Computed properties of Na2LaTlI6 (R3)

The starting structure is a calculated one from the Alexandria database (agm004962669).

Structure relaxed by r2SCAN in our DFT code. Also run on that structure: the hybrid HSE06 (our DFT code). Relaxed separately: PBEsol (our DFT code).

Computing times, on virtual CPUs of a shared AMD EPYC server
Method | k-points | One run
r2SCAN (our DFT code) | 4×4×4 | 77 s on 1 CPU
PBEsol (our DFT code) | 4×4×4 | 42 s on 1 CPU
r2SCAN+D4 (our DFT code) | 4×4×4 | 48 s on 1 CPU
HSE06 (our DFT code) | 2×2×2 | 41 s on 1 CPU
DD-RSH-CAM (our DFT code) | 2×2×2 | 69 s on 1 CPU
One run is the wall time to compute the 10-atom cell from scratch, at fixed geometry with those k-points, plus any analysis of its bands, orbitals and charges, which differs between methods. One run of DD-RSH-CAM (our DFT code) leaves out the run for its permittivity.

Spin-orbit coupling is left out of the properties listed below, though the crystal holds I and Tl. The formation energy's elemental references include the I2 molecule.

data_Na2LaTlI6
_symmetry_space_group_name_H-M 'R3'
_symmetry_Int_Tables_number 146
_cell_length_a 8.18
_cell_length_b 8.18
_cell_length_c 22.482
_cell_angle_alpha 90
_cell_angle_beta 90
_cell_angle_gamma 120
loop_
_atom_site_label
_atom_site_fract_x
_atom_site_fract_y
_atom_site_fract_z
Na1 0 0 0.0005
Na2 0 0 0.4902
I1 0.3275 0.0033 0.0847
I2 0.0142 0.6262 0.2549
La1 0 0 0.6788
Tl1 0 0 0.1907

At 0 K, r2SCAN finds no imaginary vibration at the zone centre, though PBEsol finds a vibration that is very soft or unstable.

Property | Method and value
Band gap (eV) | r2SCAN gives 3.18, HSE06 gives 3.90, PBEsol gives 2.80
Formation energy (eV/atom) | r2SCAN gives −1.576, PBEsol gives −1.388
Volume per atom (Å³) | r2SCAN gives 43.43, PBEsol gives 41.59
Mean static permittivity | r2SCAN gives 8.5
Bulk modulus (GPa) | PBEsol gives 13
Harmonic-mean hole mass (m_e) | r2SCAN gives 1.82, PBEsol gives 1.65

In r2SCAN the valence edge is mainly I p. Local-orbital vdW-DF in the program SIESTA disagrees on the volume per atom, giving 46.49 Å³. TASK in the program GPAW has no result, as it didn't converge within the allowed steps.